Relaxed structures: Ga7AsSb6

One point defect at a time was put into Ga7AsSb6: Ga vacancy (site 1 of 4); Sb-on-Ga antisite (site 2 of 4); As-on-Sb antisite (site 2 of 3). The perfect cell has 28 atoms. Its lattice was held, and the atoms relaxed.

Ga7AsSb6 (Imm2), relaxed in r2SCAN:
{"group": "Imm2", "cell": {"a": 4.297, "b": 30.043, "c": 6.054}, "sites": [["As", "2b", 0, 0.5, 0.7512], ["Ga", "2a", 0, 0, 0.0265], ["Ga", "4d", 0, 0.1419, 0.9958], ["Ga", "4d", 0, 0.2872, 0.9966], ["Ga", "4d", 0, 0.4338, 0.9949], ["Sb", "4d", 0, 0.0689, 0.751], ["Sb", "4d", 0, 0.2145, 0.7485], ["Sb", "4d", 0, 0.36, 0.7493]]}

Ga7AsSb6 (Imm2), relaxed in PBEsol:
{"group": "Imm2", "cell": {"a": 4.285, "b": 29.947, "c": 6.033}, "sites": [["As", "2a", 0, 0, 0.2494], ["Ga", "2b", 0, 0.5, 0.9724], ["Ga", "4d", 0, 0.0661, 0.0048], ["Ga", "4d", 0, 0.2127, 0.0039], ["Ga", "4d", 0, 0.3581, 0.0045], ["Sb", "4d", 0, 0.1398, 0.2505], ["Sb", "4d", 0, 0.2855, 0.2513], ["Sb", "4d", 0, 0.4312, 0.2489]]}

A neutral Ga vacancy (site 1 of 4) in Ga7AsSb6 (Imm2), 28-atom cell, relaxed in r2SCAN:
27
Lattice="4.297 0 -6.0543 4.297 0 6.0543 -2.1485 -15.0213 -3.0271" pbc="T T T"
Sb 2.149 -13.412 -7.655
Ga 4.256 -13.162 -5.994
Ga 4.289 -8.581 -6.028
Sb 4.253 -10.857 -4.582
Sb 4.294 -6.293 -4.582
Sb 4.298 -1.609 -4.628
Ga 2.15 -10.821 -2.954
Ga 2.159 -6.361 -2.999
Ga 6.437 -6.441 -3.001
Ga 2.187 -1.853 -2.967
Ga 6.404 -1.859 -2.967
Sb 6.443 -8.728 -1.555
Sb 6.401 -4.164 -1.554
Sb 2.149 -13.02 -1.478
Sb 2.155 -8.579 -1.516
Sb 2.187 -4.127 -1.54
As 2.09 0 -1.362
As 6.516 0 -1.357
Ga 4.303 0 -0.258
Ga 4.307 -8.66 0.029
Ga -0.009 -3.987 -0.029
Ga 4.336 -13.169 0.06
Ga 4.298 -4.201 0.073
Sb 4.335 -10.894 1.488
Sb 4.304 -6.442 1.511
Sb 4.297 -2.001 1.549
Ga 2.139 -11.035 2.998

A neutral Ga vacancy (site 1 of 4) in Ga7AsSb6 (Imm2), 28-atom cell, relaxed in PBEsol:
27
Lattice="4.2848 0 -6.0325 4.2848 0 6.0325 -2.1424 -14.9733 -3.0163" pbc="T T T"
Sb 2.141 -13.397 -7.664
Ga 4.231 -13.134 -5.974
Ga 4.275 -8.552 -6.002
Sb 4.239 -10.831 -4.573
Sb 4.283 -6.266 -4.574
Sb 4.283 -1.577 -4.647
Ga 6.417 -6.421 -2.986
Ga 2.156 -6.337 -2.984
Ga 2.198 -1.826 -2.956
Ga 6.373 -1.839 -2.958
Ga 2.146 -10.796 -2.936
Sb 6.425 -8.707 -1.557
Sb 6.382 -4.142 -1.557
Sb 2.144 -12.991 -1.464
Sb 2.149 -8.554 -1.512
Sb 2.185 -4.101 -1.54
As 2.04 0 -1.313
As 6.524 0 -1.316
Ga 4.284 0 -0.27
Ga 4.298 -8.636 0.032
Ga -0.008 -3.963 -0.026
Ga 4.34 -13.147 0.06
Ga 4.289 -4.177 0.08
Sb 4.327 -10.872 1.477
Sb 4.292 -6.42 1.504
Sb 4.286 -1.982 1.553
Ga 2.135 -11.01 2.99

A neutral Sb-on-Ga antisite (site 2 of 4) in Ga7AsSb6 (Imm2), 28-atom cell, relaxed in r2SCAN:
28
Lattice="4.297 0 -6.0543 4.297 0 6.0543 -2.1485 -15.0213 -3.0271" pbc="T T T"
Sb 2.312 -12.915 -7.758
Ga 4.294 -13.032 -6.01
Ga 4.292 -8.609 -6.038
Ga 4.289 -4.281 -6.018
Sb 4.295 -10.8 -4.559
Sb 4.29 -6.451 -4.52
Sb 4.27 -2.119 -4.496
Ga 2.15 -10.689 -3.039
Ga 2.145 -6.444 -3.006
Ga 6.442 -1.994 -2.994
Ga 2.144 -2.175 -2.949
Sb 1.998 -12.928 -1.681
Sb 2.141 -8.579 -1.499
Sb 6.453 -8.516 -1.514
Sb 2.149 -4.322 -1.468
Sb 6.444 -4.188 -1.5
As 6.44 -0.01 -1.52
As 2.144 -0.37 -1.33
Ga 4.314 -0.081 -0.142
Ga 4.299 -8.43 -0.034
Ga 4.303 -4.205 0.032
Sb 4.309 -13.078 0.074
Sb 4.304 -10.52 1.514
Sb 4.307 -6.345 1.532
Sb 4.318 -2.073 1.562
Ga 2.153 -10.652 3.006
Ga 2.153 -6.351 3.033
Ga 4.271 -0.1 5.917

A neutral Sb-on-Ga antisite (site 2 of 4) in Ga7AsSb6 (Imm2), 28-atom cell, relaxed in PBEsol:
28
Lattice="4.2848 0 -6.0325 4.2848 0 6.0325 -2.1424 -14.9733 -3.0163" pbc="T T T"
Sb 2.412 -12.903 -7.716
Ga 4.284 -8.58 -5.982
Ga 4.283 -4.263 -5.991
Ga 4.284 -12.995 -5.876
Sb 4.285 -10.753 -4.485
Sb 4.283 -6.418 -4.487
Sb 4.283 -2.097 -4.493
Ga 2.137 -10.655 -2.988
Ga 6.437 -10.642 -2.994
Ga 2.13 -6.371 -2.997
Ga 2.137 -2.087 -2.99
Ga 6.429 -1.998 -2.974
Sb 1.875 -12.909 -1.678
Sb 2.116 -8.519 -1.488
Sb 6.454 -8.497 -1.494
Sb 2.136 -4.234 -1.475
Sb 6.433 -4.184 -1.485
As 6.426 -0.037 -1.47
As 2.139 -0.209 -1.415
Ga 4.292 -0.087 -0.179
Sb 4.287 -13.02 -0.064
Ga 4.286 -8.494 -0.043
Ga 4.285 -4.233 0.024
Sb 4.29 -10.593 1.524
Sb 4.288 -6.386 1.515
Sb 4.283 -2.081 1.531
Ga 2.155 -6.337 3.031
Ga 4.274 -0.096 5.861

A neutral As-on-Sb antisite (site 2 of 3) in Ga7AsSb6 (Imm2), 28-atom cell, relaxed in r2SCAN:
28
Lattice="4.297 0 -6.0543 4.297 0 6.0543 -2.1485 -15.0213 -3.0271" pbc="T T T"
Sb 2.151 -12.908 -7.575
Ga 4.296 -13.024 -6.028
Ga 4.297 -8.635 -6.042
Ga 4.296 -4.261 -6.022
As 4.297 -15.015 -4.546
As 0 -14.944 -4.545
Sb 4.298 -10.815 -4.539
Sb 4.297 -6.45 -4.531
Sb 4.297 -2.056 -4.543
Ga 2.154 -15.011 -3.171
Ga 2.05 -10.759 -3.086
Ga 2.153 -6.403 -2.993
Ga 6.441 -6.42 -2.994
Ga 6.445 -1.992 -2.987
Ga 2.149 -1.943 -2.984
Sb 2.146 -12.915 -1.52
Sb 2.149 -8.617 -1.509
Sb 6.445 -8.625 -1.509
Sb 2.149 -4.19 -1.507
Sb 6.445 -4.22 -1.506
Ga 4.297 -4.306 0.037
Ga 4.297 -12.885 0.075
Ga 4.297 -8.774 0.059
As 4.297 -10.813 1.515
Sb 4.297 -6.52 1.523
Sb 4.297 -2.083 1.511
Ga 2.143 -14.997 2.881
Ga 2.248 -10.76 2.967

A neutral As-on-Sb antisite (site 2 of 3) in Ga7AsSb6 (Imm2), 28-atom cell, relaxed in PBEsol:
28
Lattice="4.2848 0 -6.0325 4.2848 0 6.0325 -2.1424 -14.9733 -3.0163" pbc="T T T"
Sb 2.143 -12.868 -7.547
Ga 4.284 -12.985 -6.009
Ga 4.285 -8.613 -6.018
Ga 4.284 -4.247 -5.997
As 4.285 -14.966 -4.525
As 0 -14.893 -4.526
Sb 4.285 -10.786 -4.521
Sb 4.285 -6.432 -4.517
Sb 4.284 -2.047 -4.527
Ga 2.148 -14.963 -3.165
Ga 2.044 -10.726 -3.076
Ga 2.146 -6.378 -2.978
Ga 6.423 -6.397 -2.98
Ga 6.427 -1.982 -2.978
Ga 2.142 -1.931 -2.973
Sb 2.141 -12.875 -1.515
Sb 2.144 -8.588 -1.505
Sb 6.425 -8.597 -1.504
Sb 2.143 -4.17 -1.504
Sb 6.426 -4.202 -1.503
Ga 4.285 -4.294 0.042
Ga 4.285 -12.844 0.073
Ga 4.285 -8.751 0.06
As 4.285 -10.781 1.51
Sb 4.285 -6.504 1.516
Sb 4.286 -2.076 1.504
Ga 2.137 -14.948 2.865
Ga 2.242 -10.726 2.955
